Trigonal Pd2Co7Sn3 from first principles

This crystal was built from Ag2Cu7Sn3 (P3m1; itself made from Cu3Sn by substitution) by replacing Cu by Co, then replacing Ag by Pd.

PBEsol: plane-wave DFT (VASP), gave the structure
PET-OMat-S: machine-learned potential, relaxed for itself

Computing times, on virtual CPUs of a shared server
Method | k-points | One run
PBEsol (VASP) | 8×8×3 | 2.2 min on 8 CPUs
PET-OMat-S | n/a | under 1 s on 1 CPU
One run is the wall time to compute the 12-atom cell from scratch, at fixed geometry with those k-points, plus any analysis of its bands, orbitals and charges, which differs between methods.

A machine-learned potential finds that this structure, once disturbed, distorts and gains at least 27 meV per atom. The density of states is a broadened average over interpolated bands, and can be 20% or more from the value at the Fermi level itself. The spins were started parallel, and another order may lie lower.

data_Pd2Co7Sn3
_symmetry_space_group_name_H-M 'P3m1'
_symmetry_Int_Tables_number 156
_cell_length_a 4.21
_cell_length_b 4.21
_cell_length_c 10.463
_cell_angle_alpha 90
_cell_angle_beta 90
_cell_angle_gamma 120
loop_
_atom_site_label
_atom_site_fract_x
_atom_site_fract_y
_atom_site_fract_z
Co1 0.3333 0.6667 0.8271
Co2 0 0 0.7505
Co3 0.6667 0.3333 0.9053
Co4 0 0 0.5151
Co5 0.6667 0.3333 0.4302
Co6 0.3333 0.6667 0.5886
Co7 0.3333 0.6667 0.0577
Pd1 0.6667 0.3333 0.1552
Pd2 0 0 0.2628
Sn1 0 0 0.9959
Sn2 0.6667 0.3333 0.668
Sn3 0.3333 0.6667 0.3436

Property | PBEsol | PET-OMat-S
Formation energy (eV/atom) | 0.005 | 0.024
Spin moment per atom (μB) | 0.75 | n/a
Volume per atom (Å³) | 13.38 | 14.02
Density of states within 0.4 eV of E_F (states/eV per atom) | 1.20 | n/a

It has no band gap in PBEsol, and the states at the Fermi level are mainly Co d.

At 0 K, PET-OMat-S finds almost no stiffness against one strain.